Crystal record: Y5CuTe4 (I4/m)

The starting structure is a calculated one from the Alexandria database (agm006131492).

r2SCAN: meta-GGA DFT (our DFT code), gave the structure
PBEsol: plane-wave DFT (our DFT code), relaxed for itself
PET-OMat-S: machine-learned potential, relaxed for itself
vdW-DF3-opt1: plane-wave DFT (Quantum ESPRESSO), at the r2SCAN geometry

Computing times, on virtual CPUs of a shared AMD EPYC server
Method | k-points | One run
r2SCAN (our DFT code) | 6×6×6 | 1.7 min on 1 CPU
r2SCAN (VASP) | 6×6×6 | not given
PBEsol (our DFT code) | 6×6×6 | 60 s on 1 CPU
vdW-DF3-opt1 (Quantum ESPRESSO) | 6×6×6 | not given
r2SCAN+SOC (our DFT code) | 6×6×6 | 61 s on 4 CPUs
HSE06 (our DFT code) | 6×6×6 | 2.1 min on 12 CPUs
PET-OMat-S | n/a | under 1 s on 1 CPU
One run is the wall time to compute the 10-atom cell from scratch, at fixed geometry with those k-points, plus any analysis of its bands, orbitals and charges, which differs between methods.

vdW-DF3-opt1 is a nonlocal van der Waals functional of the third generation, whose exchange and kernel were fitted together to molecular dimers. The density of states is a broadened average over interpolated bands, and can be 20% or more from the value at the Fermi level itself.

Property | Method and value
Formation energy (eV/atom) | r2SCAN gives −1.311, PBEsol gives −1.149, PET-OMat-S gives −1.122
Volume per atom (Å³) | r2SCAN gives 28.46, PBEsol gives 27.08, PET-OMat-S gives 28.43
Bulk modulus (GPa) | PBEsol gives 65, PET-OMat-S gives 54
Density of states at E_F (states/eV per atom) | r2SCAN gives 0.37, PBEsol gives 0.47, vdW-DF3-opt1 gives 0.47
Shear modulus (GPa) | PBEsol gives 35, PET-OMat-S gives 26
Debye temperature from elasticity (K) | PBEsol gives 259, PET-OMat-S gives 228
Highest phonon at Γ (cm⁻¹) | PBEsol gives 181, PET-OMat-S gives 174

It has no band gap in r2SCAN, and the states at the Fermi level are mainly Y d. It has none in HSE06 either.

At 0 K, PBEsol finds no imaginary vibration at the zone centre.

data_Y5CuTe4
_symmetry_space_group_name_H-M 'I4/m'
_symmetry_Int_Tables_number 87
_cell_length_a 9.65
_cell_length_b 9.65
_cell_length_c 6.113
_cell_angle_alpha 90
_cell_angle_beta 90
_cell_angle_gamma 90
loop_
_atom_site_label
_atom_site_fract_x
_atom_site_fract_y
_atom_site_fract_z
Cu1 0 0 0.5
Y1 0 0 0
Y2 0.2315 0.4061 0
Te1 0.3073 0.0888 0